Computed properties of LaNi2Pb (Pmma)

LaNi2Pb was modelled from LaNi2In (Pmma) by replacing In by Pb.

We optimised the atoms and lattice with plane-wave r2SCAN in VASP, keeping the symmetry. For comparison we relaxed it with PBEsol (VASP) and the machine-learned potential PET-OMat-S.

Computing times, on virtual CPUs of a shared AMD EPYC server
Method | k-points | One run
r2SCAN (VASP) | 8×10×6 | not given
PBEsol (VASP) | 8×10×6 | not given
PET-OMat-S | n/a | under 1 s on 1 CPU
PBEsol+DMFT (w2dynamics) | 8×6×6 | 17 min on 8 CPUs
One run is the wall time to compute the 8-atom cell from scratch, at fixed geometry with those k-points, plus any analysis of its bands, orbitals and charges, which differs between methods. DMFT's k-points and times are for primitive cells, which can have fewer atoms, and one run covers its bands and all the iterations of its loop.

The properties listed below are for a state with no moment on Ni. The density of states is a broadened average over interpolated bands, and can be 20% or more from the value at the Fermi level itself.

The crystal is orthorhombic (Pmma). Its primitive cell in POSCAR format:
LaNi2Pb
1.0
5.3678 0 0
0 4.113 0
0 0 7.399
Ni Pb La
4 2 2
Direct
0.5 0.5 0
0 0.5 0
0.75 0 0.9128
0.25 0 0.0872
0.75 0.5 0.6782
0.25 0.5 0.3218
0.75 0 0.27
0.25 0 0.73

At 0 K, PET-OMat-S finds no imaginary vibration in a supercell of 32 atoms.

Formation energy (eV/atom): r2SCAN gives −0.398, PBEsol gives −0.384, PET-OMat-S gives −0.372
Volume per atom (Å³): r2SCAN gives 20.42, PBEsol gives 19.70, PET-OMat-S gives 20.54
Bulk modulus (GPa): PET-OMat-S gives 68
Density of states within 0.4 eV of E_F (states/eV per atom): r2SCAN gives 0.72, PBEsol gives 0.73

It has no band gap in r2SCAN, and the states at the Fermi level are mainly Ni d. PBEsol in the program GPAW has no result, as it didn't converge within the allowed steps. Dynamical mean-field theory (PBEsol+DMFT in w2dynamics; U = 8.5 eV and J = 0.93 eV on Ni d; no 4f states) describes the paramagnet at 600 K. Such results depend on U and J. The paramagnet is a Fermi liquid. It has a mass enhancement of 1.3 and no large unscreened d moment.